Computed properties of AuInNI (R3m)

This crystal was derived from AuGaNCl (R3m; itself made from MgO by substitution) by replacing Cl by I, then replacing Ga by In.

r2SCAN+D3(BJ): meta-GGA DFT (VASP), gave the structure
rev-vdW-DF2: plane-wave DFT (VASP), relaxed for itself

Computing times, on virtual CPUs of a shared Intel Xeon server
Method | k-points | One run
r2SCAN+D3(BJ) (VASP) | 12×12×12 | 6.5 min on 1 CPU
rev-vdW-DF2 (VASP) | 12×12×12 | 2.9 min on 1 CPU
r2SCAN+D3(BJ) (VASP, second run) | 12×12×12 | 11 min on 1 CPU
One run is the wall time to compute the 4-atom cell from scratch, at fixed geometry with those k-points, plus any analysis of its bands, orbitals and charges, which differs between methods.

The cell's proportions changed by 59% as it relaxed. A machine-learned potential finds that this structure, once disturbed, distorts and gains at least 307 meV per atom. The formation energy's elemental references include the I2 molecule. The Fermi velocity is from interpolated bands, which at times puts it 10 to 20% too low. The density of states is a broadened average over interpolated bands, and can be 20% or more from the value at the Fermi level itself.

The crystal is trigonal (R3m). Its primitive cell in extended XYZ format, in Å:
4
Lattice="-3.7274 0 0 1.8637 -3.228 0 1.8637 1.076 7.108" pbc="T T T"
N 0 0 6.026
I 0 -2.152 1.92
In 0 -2.152 5.999
Au 1.864 -1.076 3.825

Property | Method and value
Formation energy (eV/atom) | r2SCAN+D3(BJ) gives 0.362, rev-vdW-DF2 gives 0.374
Volume per atom (Å³) | r2SCAN+D3(BJ) gives 21.38, rev-vdW-DF2 gives 21.56
Density of states at E_F (states/eV per atom) | r2SCAN+D3(BJ) gives 0.24, rev-vdW-DF2 gives 0.34
Mean Fermi velocity (10⁵ m/s) | r2SCAN+D3(BJ) gives 2.6, rev-vdW-DF2 gives 2.6

It has no band gap in r2SCAN+D3(BJ). Local-orbital LDA in the program SIESTA disagrees on the formation energy, giving 0.216 eV/atom.

In r2SCAN+D3(BJ) it is unstable against its elements.